Relaxed structures: AgAuCd2Sb2

Films of AgAuCd2Sb2 with (11-20) faces were cut to different thicknesses. Each has the bulk's composition, and bare surfaces. Indices refer to the conventional cell of the ordered crystal (R3m). On the cubic axes of the simpler crystal in which Ag and Au aren't told apart, (11-20) is of the type {110}. The in-plane lattice was held at the bulk's, and all atoms relaxed.

The (11-20) surface of AgAuCd2Sb2 (R3m), 4.7 Å film, relaxed in PBE (VASP):
12
Lattice="8.1798 0.002 0 -2.7268 7.7092 0 0 0 15.3612" pbc="T T F"
Ag -0.579 6.541 5.718
Sb 6.223 4.151 5.826
Sb 3.707 1.121 5.866
Cd 0.382 4.449 7.407
Cd 6.196 1.772 7.536
Au 3.157 3.173 7.59
Cd 4.833 5.627 7.826
Au 1.793 7.028 7.771
Cd 1.745 0.594 7.954
Sb 7.586 0.296 9.536
Sb 2.344 4.976 9.496
Ag 0.785 2.686 9.643

The (11-20) surface of AgAuCd2Sb2 (R3m), 7.1 Å film, relaxed in PBE (VASP):
18
Lattice="8.1798 0.002 0 -2.7268 7.7092 0 0 0 17.7224" pbc="T T F"
Sb 4.105 0.256 6.25
Sb -1.215 3.773 6.305
Cd 1.55 1.942 6.549
Ag -1.13 6.693 6.486
Au 4.301 3.046 6.781
Cd 4.048 5.891 6.856
Cd 5.583 1.688 8.861
Ag -0.009 2.67 8.861
Sb 2.565 4.018 8.861
Cd -0.589 5.325 8.861
Au 1.888 6.83 8.861
Sb 5.417 7.591 8.861
Au 4.301 3.046 10.941
Cd 4.048 5.891 10.866
Cd 1.55 1.942 11.173
Ag -1.13 6.693 11.236
Sb -1.215 3.773 11.417
Sb 4.105 0.256 11.473

The (11-20) surface of AgAuCd2Sb2 (R3m), 9.4 Å film, relaxed in PBE (VASP):
24
Lattice="8.1798 0.002 0 -2.7268 7.7092 0 0 0 20.0836" pbc="T T F"
Sb 4.146 0.004 6.45
Ag -1.298 6.725 6.433
Cd 1.358 1.988 6.507
Sb -1.332 3.797 6.53
Cd 4.081 5.738 6.548
Au 4.173 2.805 6.71
Sb 8.114 0.034 8.705
Cd -0.028 5.741 8.721
Sb 2.649 3.923 8.819
Au 2.613 6.813 8.926
Cd 5.53 1.934 8.993
Ag -0.015 2.909 9.035
Ag -1.378 6.764 11.048
Cd 4.167 5.789 11.091
Au 3.977 2.959 11.158
Sb 4.012 0.069 11.264
Cd 1.336 1.887 11.362
Sb 6.75 3.889 11.378
Au 2.81 6.659 13.374
Cd 5.444 1.883 13.535
Sb 2.783 3.859 13.634
Cd -0.005 5.842 13.576
Sb -2.695 7.652 13.553
Ag 0.065 2.871 13.651
